Relaxed structures: W2SeTe3

In W2SeTe3, every W atom was replaced by Mo, Sn or Re. Each began in the structure of W2SeTe3, and the atoms and the lattice relaxed within its symmetry.

Re2SeTe3 (P3m1), held on the lattice of W2SeTe3, spin-polarized, relaxed in rev-vdW-DF2 (VASP):
{"group": "P3m1", "cell": {"a": 3.476, "c": 13.854}, "sites": [["Re", "1a", 0, 0, 0.2458], ["Re", "1c", "2/3", "1/3", 0.761], ["Se", "1a", 0, 0, 0.8717], ["Te", "1a", 0, 0, 0.6283], ["Te", "1c", "2/3", "1/3", 0.1151], ["Te", "1c", "2/3", "1/3", 0.3781]]}
